Relaxed structures: Pt3Te4

In Pt3Te4 at 1 GPa, every Te atom was replaced by S or Se. Each began in the structure of Pt3Te4, and the atoms and the lattice relaxed at 1 GPa within its symmetry.

Pt3S4 (R-3m), at 1 GPa, relaxed in r2SCAN (VASP):
{"group": "R-3m", "cell": {"a": 3.583, "c": 34.116}, "sites": [["Pt", "3a", 0, 0, 0], ["Pt", "6c", 0, 0, 0.1414], ["S", "6c", 0, 0, 0.2979], ["S", "6c", 0, 0, 0.4445]]}

Pt3S4 (R-3m), at 1 GPa, relaxed in PBEsol (VASP):
{"group": "R-3m", "cell": {"a": 3.567, "c": 32.42}, "sites": [["Pt", "3a", 0, 0, 0], ["Pt", "6c", 0, 0, 0.1404], ["S", "6c", 0, 0, 0.2965], ["S", "6c", 0, 0, 0.442]]}

Pt3Se4 (R-3m), at 1 GPa, relaxed in r2SCAN (VASP):
{"group": "R-3m", "cell": {"a": 3.746, "c": 34.968}, "sites": [["Pt", "3a", 0, 0, 0], ["Pt", "6c", 0, 0, 0.1437], ["Se", "6c", 0, 0, 0.2964], ["Se", "6c", 0, 0, 0.4447]]}

Pt3Se4 (R-3m), at 1 GPa, relaxed in PBEsol (VASP):
{"group": "R-3m", "cell": {"a": 3.736, "c": 33.36}, "sites": [["Pt", "3a", 0, 0, 0], ["Pt", "6c", 0, 0, 0.1432], ["Se", "6c", 0, 0, 0.2951], ["Se", "6c", 0, 0, 0.4426]]}
